Monoclinic HfSn2SiO8 from first principles

The starting structure is that of SnO2 (P4_2/mnm), with 1/4 of the Sn replaced by Hf and 1/4 of the Sn replaced by Si in one ordered arrangement.

The geometry is from PBE (VASP, 520 eV cutoff) under symmetry constraints. Single-point runs followed with G0W0@PBE (VASP). Values from the machine-learned potential MACE-MPA-0 follow a separate relaxation.

Computing times, on virtual CPUs of a shared server
Method | k-points | One run
PBE (VASP) | 5×5×5 | not given
r2SCAN (VASP) | 5×5×5 | not given
HSE06@PBE (GPAW) | 3×3×3 | 2.8 min on 4 CPUs
G0W0@PBE (VASP) | 2×2×2 | not given
MACE-MPA-0 | n/a | under 1 s on 1 CPU
One run is the wall time to compute the 12-atom cell from scratch, at fixed geometry with those k-points, plus any analysis of its bands, orbitals and charges, which differs between methods.

The G0W0@PBE gap is rough, as its k-mesh is coarse.

The crystal is monoclinic (C2/m). Its primitive cell in POSCAR format:
HfSn2SiO8
1.0
4.6205 -3.1189 -0.0213
4.6205 3.1189 -0.0213
-0.0213 0 4.7333
O Si Sn Hf
8 1 2 1
Direct
0.8604 0.8604 0.8325
0.1396 0.1396 0.1675
0.3711 0.8114 0.6805
0.1886 0.6289 0.3195
0.3488 0.3488 0.7693
0.6512 0.6512 0.2307
0.8114 0.3711 0.6805
0.6289 0.1886 0.3195
0.5 0.5 0.5
0.5 0 0
0 0.5 0
0 0 0.5

Property | Method and value
Band gap (eV) | PBE gives 2.11, G0W0@PBE gives 3.72
Formation energy (eV/atom) | PBE gives −2.275, MACE-MPA-0 gives −2.445
Volume per atom (Å³) | PBE gives 11.37, MACE-MPA-0 gives 11.33
Bulk modulus (GPa) | MACE-MPA-0 gives 195
Harmonic-mean electron mass (m_e) | PBE gives 0.288
Harmonic-mean hole mass (m_e) | PBE gives 1.74

In PBE the gap is direct; the valence edge is mainly O p; the conduction edge is mainly Sn s and O s.

At 0 K, MACE-MPA-0 finds no imaginary vibration in a supercell of 24 atoms.